Relaxed structures: CdZnS2

The Zn and Cd atoms of CdZnS2 were arranged in different patterns on the sites that they share. All patterns used one cell of 16 atoms with 8 of these sites, and the atoms and the lattice relaxed.

CdZnS2 (Ima2), relaxed in PBE (VASP):
{"group": "Ima2", "cell": {"a": 8.043, "b": 8.072, "c": 11.348}, "sites": [["Cd", "4a", 0, 0, 0.5019], ["Cd", "4b", 0.25, 0.7467, 0.2504], ["S", "4b", 0.25, 0.0128, 0.3682], ["S", "4b", 0.25, 0.0129, 0.8804], ["S", "8c", 0.0126, 0.2372, 0.1248], ["Zn", "4a", 0, 0, 0.9997], ["Zn", "4b", 0.25, 0.2499, 0.2497]]}

CdZnS2 (F-43m), relaxed in PBE (VASP):
{"group": "F-43m", "cell": {"a": 11.386}, "sites": [["Cd", "16e", 0.1233, 0.1233, 0.1233], ["S", "4c", 0.25, 0.25, 0.25], ["S", "4d", 0.25, 0.25, 0.75], ["S", "24f", 0, 0, 0.2625], ["Zn", "16e", 0.125, 0.125, 0.625]]}
